Relaxed structures: CaPtAuAl2

In CaPtAuAl2, a fraction x of the Pt atoms was replaced by Pd. Every composition used one cell of 10 atoms with 2 of these sites, and the atoms and the lattice relaxed.

CaPtAuAl2 (Fmm2), relaxed in PBEsol (our DFT code):
{"group": "Fmm2", "cell": {"a": 5.812, "b": 5.821, "c": 11.376}, "sites": [["Al", "8b", 0.25, 0.25, 0.2564], ["Au", "4a", 0, 0, 0.6175], ["Ca", "4a", 0, 0, 0.0011], ["Pt", "4a", 0, 0, 0.378]]}

CaPtAuAl2 (Fmm2), relaxed in r2SCAN-L (VASP):
{"group": "Fmm2", "cell": {"a": 5.85, "b": 5.857, "c": 11.473}, "sites": [["Al", "8b", 0.25, 0.25, 0.2567], ["Au", "4a", 0, 0, 0.6185], ["Ca", "4a", 0, 0, 0.0012], ["Pt", "4a", 0, 0, 0.3761]]}

CaPtAuAl2 (Fmm2), relaxed in HSE12s+SOC (our DFT code):
{"group": "Fmm2", "cell": {"a": 5.862, "b": 5.863, "c": 11.38}, "sites": [["Al", "8b", 0.25, 0.25, 0.2571], ["Au", "4a", 0, 0, 0.6188], ["Ca", "4a", 0, 0, 0.0011], ["Pt", "4a", 0, 0, 0.3753]]}

Ca2PdPtAu2Al4 (Amm2), relaxed in r2SCAN-L (VASP):
{"group": "Amm2", "cell": {"a": 5.858, "b": 5.86, "c": 11.469}, "sites": [["Al", "8f", 0.2497, 0.247, 0.2564], ["Au", "2a", 0, 0, 0.6204], ["Au", "2b", 0.5, 0, 0.1166], ["Ca", "2a", 0, 0, 0.0012], ["Ca", "2b", 0.5, 0, 0.5019], ["Pd", "2a", 0, 0, 0.3794], ["Pt", "2b", 0.5, 0, 0.8734]]}

Ca2PdPtAu2Al4 (Amm2), relaxed in HSE06 (our DFT code):
{"group": "Amm2", "cell": {"a": 5.877, "b": 5.882, "c": 11.431}, "sites": [["Al", "8f", 0.2503, 0.2471, 0.2566], ["Au", "2a", 0, 0, 0.6216], ["Au", "2b", 0.5, 0, 0.1165], ["Ca", "2a", 0, 0, 0.0014], ["Ca", "2b", 0.5, 0, 0.5019], ["Pd", "2a", 0, 0, 0.3784], ["Pt", "2b", 0.5, 0, 0.8725]]}

Ca2PdPtAu2Al4 (Amm2), relaxed in HSE12s+SOC (our DFT code):
{"group": "Amm2", "cell": {"a": 5.871, "b": 5.865, "c": 11.407}, "sites": [["Al", "8f", 0.2509, 0.2478, 0.7437], ["Au", "2a", 0, 0, 0.378], ["Au", "2b", 0.5, 0, 0.8832], ["Ca", "2a", 0, 0, 0.9984], ["Ca", "2b", 0.5, 0, 0.4981], ["Pd", "2a", 0, 0, 0.622], ["Pt", "2b", 0.5, 0, 0.127]]}

CaPdAuAl2 (Fmm2), relaxed in PBEsol (our DFT code):
{"group": "Fmm2", "cell": {"a": 5.827, "b": 5.833, "c": 11.361}, "sites": [["Al", "8b", 0.25, 0.25, 0.2558], ["Au", "4a", 0, 0, 0.6178], ["Ca", "4a", 0, 0, 0.0021], ["Pd", "4a", 0, 0, 0.378]]}

CaPdAuAl2 (Fmm2), relaxed in r2SCAN-L (VASP):
{"group": "Fmm2", "cell": {"a": 5.866, "b": 5.868, "c": 11.465}, "sites": [["Al", "8b", 0.25, 0.25, 0.256], ["Au", "4a", 0, 0, 0.6185], ["Ca", "4a", 0, 0, 0.0022], ["Pd", "4a", 0, 0, 0.3767]]}

CaPdAuAl2 (Fmm2), relaxed in r2SCAN (our DFT code):
{"group": "Fmm2", "cell": {"a": 5.868, "b": 5.877, "c": 11.378}, "sites": [["Al", "8b", 0.25, 0.25, 0.2556], ["Au", "4a", 0, 0, 0.6189], ["Ca", "4a", 0, 0, 0.0026], ["Pd", "4a", 0, 0, 0.3765]]}

CaPdAuAl2 (Fmm2), relaxed in HSE12s+SOC (our DFT code):
{"group": "Fmm2", "cell": {"a": 5.874, "b": 5.876, "c": 11.436}, "sites": [["Al", "8b", 0.25, 0.25, 0.2445], ["Au", "4a", 0, 0, 0.38], ["Ca", "4a", 0, 0, 0.9975], ["Pd", "4a", 0, 0, 0.6243]]}
